Relaxed structures: Cd4HgSTe4

In Cd4HgSTe4, every Hg atom was replaced by Zn or Pb. Each began in the structure of Cd4HgSTe4, and the atoms and the lattice relaxed within its symmetry.

Cd4HgSTe4 (R3m), relaxed in r2SCAN:
{"group": "R3m", "cell": {"a": 4.547, "c": 55.637}, "sites": [["Cd", "3a", 0, 0, 0.195], ["Cd", "3a", 0, 0, 0.4024], ["Cd", "3a", 0, 0, 0.8049], ["Cd", "3a", 0, 0, 0], ["Hg", "3a", 0, 0, 0.5973], ["S", "3a", 0, 0, 0.1492], ["Te", "3a", 0, 0, 0.3516], ["Te", "3a", 0, 0, 0.5465], ["Te", "3a", 0, 0, 0.7539], ["Te", "3a", 0, 0, 0.9492]]}

Cd4HgSTe4 (R3m), relaxed in PBEsol:
{"group": "R3m", "cell": {"a": 4.502, "c": 55.081}, "sites": [["Cd", "3a", 0, 0, 0], ["Cd", "3a", 0, 0, 0.1949], ["Cd", "3a", 0, 0, 0.4024], ["Cd", "3a", 0, 0, 0.805], ["Hg", "3a", 0, 0, 0.5973], ["S", "3a", 0, 0, 0.1491], ["Te", "3a", 0, 0, 0.3516], ["Te", "3a", 0, 0, 0.5465], ["Te", "3a", 0, 0, 0.7539], ["Te", "3a", 0, 0, 0.9492]]}

Cd4ZnSTe4 (R3m), relaxed in r2SCAN:
{"group": "R3m", "cell": {"a": 4.474, "c": 55.035}, "sites": [["Cd", "3a", 0, 0, 0.0028], ["Cd", "3a", 0, 0, 0.1943], ["Cd", "3a", 0, 0, 0.5986], ["Cd", "3a", 0, 0, 0.803], ["S", "3a", 0, 0, 0.8491], ["Te", "3a", 0, 0, 0.0542], ["Te", "3a", 0, 0, 0.2458], ["Te", "3a", 0, 0, 0.4502], ["Te", "3a", 0, 0, 0.6499], ["Zn", "3a", 0, 0, 0.4021]]}

Cd4ZnSTe4 (R3m), relaxed in PBEsol:
{"group": "R3m", "cell": {"a": 4.432, "c": 54.477}, "sites": [["Cd", "3a", 0, 0, 0.197], ["Cd", "3a", 0, 0, 0.4014], ["Cd", "3a", 0, 0, 0.8057], ["Cd", "3a", 0, 0, 0.9972], ["S", "3a", 0, 0, 0.1508], ["Te", "3a", 0, 0, 0.3502], ["Te", "3a", 0, 0, 0.5498], ["Te", "3a", 0, 0, 0.7541], ["Te", "3a", 0, 0, 0.9459], ["Zn", "3a", 0, 0, 0.598]]}

Cd4PbSTe4 (R3m), unstable to distortion according to a learned potential, relaxed in PBEsol:
{"group": "R3m", "cell": {"a": 4.495, "c": 58.36}, "sites": [["Cd", "3a", 0, 0, 0.1972], ["Cd", "3a", 0, 0, 0.596], ["Cd", "3a", 0, 0, 0.811], ["Cd", "3a", 0, 0, 0.9945], ["Pb", "3a", 0, 0, 0.4036], ["S", "3a", 0, 0, 0.8545], ["Te", "3a", 0, 0, 0.0429], ["Te", "3a", 0, 0, 0.2459], ["Te", "3a", 0, 0, 0.4598], ["Te", "3a", 0, 0, 0.6444]]}

Cd4PbSTe4 (R3m), held on the lattice of Cd4HgSTe4, relaxed in r2SCAN:
{"group": "R3m", "cell": {"a": 4.547, "c": 55.636}, "sites": [["Cd", "3a", 0, 0, 0.0067], ["Cd", "3a", 0, 0, 0.1893], ["Cd", "3a", 0, 0, 0.4052], ["Cd", "3a", 0, 0, 0.804], ["Pb", "3a", 0, 0, 0.5962], ["S", "3a", 0, 0, 0.1441], ["Te", "3a", 0, 0, 0.3551], ["Te", "3a", 0, 0, 0.539], ["Te", "3a", 0, 0, 0.7537], ["Te", "3a", 0, 0, 0.9566]]}

Cd4PbSTe4 (R3m), held on the lattice of Cd4HgSTe4, relaxed in PBEsol:
{"group": "R3m", "cell": {"a": 4.502, "c": 55.081}, "sites": [["Cd", "3a", 0, 0, 0.1958], ["Cd", "3a", 0, 0, 0.5948], ["Cd", "3a", 0, 0, 0.8108], ["Cd", "3a", 0, 0, 0.9933], ["Pb", "3a", 0, 0, 0.4039], ["S", "3a", 0, 0, 0.8561], ["Te", "3a", 0, 0, 0.0434], ["Te", "3a", 0, 0, 0.2461], ["Te", "3a", 0, 0, 0.4609], ["Te", "3a", 0, 0, 0.6449]]}
